Mo2Co3Pt3 (P4mm)

Mo2Co3Pt3 was built from Fe2Co3Ni3 (P4mm; itself made from Ni3Fe by substitution) by replacing Ni by Pt, then replacing Fe by Mo.

VASP relaxed the cell in PBEsol, with PBE PAW potentials (Co, Mo_sv, Pt), a 500 eV cutoff, Gaussian smearing of 0.1 eV. A copy was also relaxed with the machine-learned potential MACE-MPA-0.

Computing times, on virtual CPUs of a shared server
Method | k-points | One run
PBEsol (VASP) | 10×10×5 | 2.8 min on 6 CPUs
MACE-MPA-0 | n/a | under 1 s on 1 CPU
One run is the wall time to compute the 8-atom cell from scratch, at fixed geometry with those k-points, plus any analysis of its bands, orbitals and charges, which differs between methods.

The density of states is a broadened average over interpolated bands, and can be 20% or more from the value at the Fermi level itself. The spins were started parallel, and another order may lie lower.

The crystal is tetragonal (P4mm). Its primitive cell in extended XYZ format, in Å:
8
Lattice="3.7745 0 0 0 0 -3.7745 0 7.3729 0" pbc="T T T"
Mo 0 7.186 0
Mo 0 3.896 0
Co 1.887 3.773 -1.887
Co 1.887 5.468 0
Co 0 5.468 -1.887
Pt 1.887 7.242 -1.887
Pt 1.887 1.916 0
Pt 0 1.916 -1.887

Formation energy (eV/atom): PBEsol gives −0.086, MACE-MPA-0 gives −0.071
Spin moment per atom (μB): PBEsol gives 0.15
Volume per atom (Å³): PBEsol gives 13.13, MACE-MPA-0 gives 13.65
Bulk modulus (GPa): MACE-MPA-0 gives 253
Density of states at E_F (states/eV per atom): PBEsol gives 1.26

It has no band gap in PBEsol, and the states at the Fermi level are mainly Co d and Mo d. Local-orbital PBE in the program CP2K has no result, as it didn't converge within the allowed steps.

At 0 K, MACE-MPA-0 finds no imaginary vibration in a supercell of 32 atoms.